Relaxed structures: Pb3Se2Te

In Pb3Se2Te, every Pb atom was replaced by Zn, Cd, Sn or Hg. Each began in the structure of Pb3Se2Te, and the atoms and the lattice relaxed within its symmetry.

Pb3Se2Te (P-3m1), relaxed in PBE (VASP):
{"group": "P-3m1", "cell": {"a": 4.478, "c": 10.972}, "sites": [["Pb", "1a", 0, 0, 0], ["Pb", "2d", "1/3", "2/3", 0.6807], ["Se", "2d", "1/3", "2/3", 0.1603], ["Te", "1b", 0, 0, 0.5]]}

Zn3Se2Te (P-3m1), unstable to distortion according to a learned potential, relaxed in r2SCAN (VASP):
{"group": "P-3m1", "cell": {"a": 3.833, "c": 9.591}, "sites": [["Se", "2d", "1/3", "2/3", 0.1596], ["Te", "1b", 0, 0, 0.5], ["Zn", "1a", 0, 0, 0], ["Zn", "2d", "1/3", "2/3", 0.6871]]}

Zn3Se2Te (P-3m1), unstable to distortion according to a learned potential, relaxed in PBE (VASP):
{"group": "P-3m1", "cell": {"a": 3.856, "c": 9.731}, "sites": [["Se", "2d", "1/3", "2/3", 0.1598], ["Te", "1b", 0, 0, 0.5], ["Zn", "1a", 0, 0, 0], ["Zn", "2d", "1/3", "2/3", 0.6894]]}

Cd3Se2Te (P-3m1), relaxed in r2SCAN (VASP):
{"group": "P-3m1", "cell": {"a": 4.103, "c": 10.165}, "sites": [["Cd", "1a", 0, 0, 0], ["Cd", "2d", "1/3", "2/3", 0.6831], ["Se", "2d", "1/3", "2/3", 0.1594], ["Te", "1b", 0, 0, 0.5]]}

Cd3Se2Te (P-3m1), relaxed in PBE (VASP):
{"group": "P-3m1", "cell": {"a": 4.127, "c": 10.3}, "sites": [["Cd", "1a", 0, 0, 0], ["Cd", "2d", "1/3", "2/3", 0.6841], ["Se", "2d", "1/3", "2/3", 0.1596], ["Te", "1b", 0, 0, 0.5]]}

Sn3Se2Te (P-3m1), relaxed in r2SCAN (VASP):
{"group": "P-3m1", "cell": {"a": 4.342, "c": 10.603}, "sites": [["Se", "2d", "1/3", "2/3", 0.1598], ["Sn", "1a", 0, 0, 0], ["Sn", "2d", "1/3", "2/3", 0.6812], ["Te", "1b", 0, 0, 0.5]]}

Hg3Se2Te (P-3m1), unstable to distortion according to a learned potential, relaxed in PBE (VASP):
{"group": "P-3m1", "cell": {"a": 4.174, "c": 10.32}, "sites": [["Hg", "1a", 0, 0, 0], ["Hg", "2d", "1/3", "2/3", 0.6815], ["Se", "2d", "1/3", "2/3", 0.1613], ["Te", "1b", 0, 0, 0.5]]}

Hg3Se2Te (P-3m1), held on the lattice of Pb3Se2Te, relaxed in r2SCAN (VASP):
{"group": "P-3m1", "cell": {"a": 4.453, "c": 10.898}, "sites": [["Hg", "1a", 0, 0, 0], ["Hg", "2d", "1/3", "2/3", 0.6846], ["Se", "2d", "1/3", "2/3", 0.163], ["Te", "1b", 0, 0, 0.5]]}

Hg3Se2Te (P-3m1), held on the lattice of Pb3Se2Te, relaxed in PBE (VASP):
{"group": "P-3m1", "cell": {"a": 4.478, "c": 10.971}, "sites": [["Hg", "1a", 0, 0, 0], ["Hg", "2d", "1/3", "2/3", 0.684], ["Se", "2d", "1/3", "2/3", 0.165], ["Te", "1b", 0, 0, 0.5]]}
